PdAuIn (Imma)

PdAuIn was derived from NiAuIn (Imma) by replacing Ni by Pd.

How was it computed?
Our DFT code relaxed the cell in PBEsol, with our DFT code's soft PAW datasets, plane waves to 420 eV, Gaussian smearing of 0.1 eV. A copy was also relaxed with the hybrid HSE06 (our DFT code), the machine-learned potential PET-OMat-S and r2SCAN (our DFT code).

Computing times, on virtual CPUs of a shared AMD EPYC server
Method | k-points | One run
PBEsol (our DFT code) | 8×8×8 | 50 s on 1 CPU
r2SCAN (our DFT code) | 8×8×8 | 42 s on 1 CPU
OFR2 (VASP) | 8×8×8 | not given
HSE06 (our DFT code) | 7×7×7 | 51 s on 6 CPUs
PET-OMat-S | n/a | under 1 s on 1 CPU
One run is the wall time to compute the 6-atom cell from scratch, at fixed geometry with those k-points, plus any analysis of its bands, orbitals and charges, which differs between methods.

HSE06 tends to make a metal's bands too wide and its moments too large, so a GGA is often nearer to measurement. The density of states is a broadened average over interpolated bands, and can be 20% or more from the value at the Fermi level itself.

Where are the atoms?
{"space_group": "Imma (No. 74)", "abc_angstrom": [5.692, 7.27, 5.893], "angles": [90, 90, 90], "sites": [["Pd", "4d", 0.25, 0.25, 0.75], ["In", "4b", 0, 0, 0.5], ["Au", "4a", 0, 0, 0]]}

What does the calculation predict?
Property | Method and value
Formation energy (eV/atom) | PBEsol gives −0.291, HSE06 gives −0.406, PET-OMat-S gives −0.323, r2SCAN gives −0.352
Volume per atom (Å³) | PBEsol gives 20.32, HSE06 gives 20.89, PET-OMat-S gives 21.45, r2SCAN gives 20.76
Bulk modulus (GPa) | PBEsol gives 112, HSE06 gives 99, PET-OMat-S gives 90, r2SCAN gives 106
Density of states at E_F (states/eV per atom) | PBEsol gives 0.25, HSE06 gives 0.19, r2SCAN gives 0.23
Shear modulus (GPa) | PBEsol gives 43, HSE06 gives 38, PET-OMat-S gives 36, r2SCAN gives 40
Debye temperature from elasticity (K) | PBEsol gives 236, HSE06 gives 225, PET-OMat-S gives 218, r2SCAN gives 230

It has no band gap in PBEsol, and the states at the Fermi level are mainly In p and Pd d. It has none in HSE06 either. Local-orbital BLYP in the program SIESTA disagrees on the volume per atom, giving 23.14 Å³.

What is known of its stability?
At 0 K, PBEsol finds no imaginary vibration at the zone centre.